Relaxed structures: LaTeCl

Superlattices of LaTeCl and LaTeBr were built with (010) interfaces. Each has n planes of Cl and then n of Br, and n was varied. Indices refer to the conventional cell of the ordered crystal (Pnma). Each stands free: its atoms and lattice relaxed, so the two kinds of layer share one in-plane lattice. The two pure crystals are given unstrained, in the same structure.

LaTeCl (Pnma), relaxed in PBE (VASP):
{"group": "Pnma", "cell": {"a": 8.015, "b": 4.533, "c": 9.478}, "sites": [["Cl", "4c", 0.1356, 0.75, 0.4405], ["La", "4c", 0.2375, 0.25, 0.6317], ["Te", "4c", 0.0377, 0.75, 0.8322]]}

LaTeBr (Pnma), relaxed in PBE (VASP):
{"group": "Pnma", "cell": {"a": 8.202, "b": 4.608, "c": 9.768}, "sites": [["Br", "4c", 0.137, 0.75, 0.4402], ["La", "4c", 0.2494, 0.25, 0.6353], ["Te", "4c", 0.0395, 0.75, 0.8322]]}
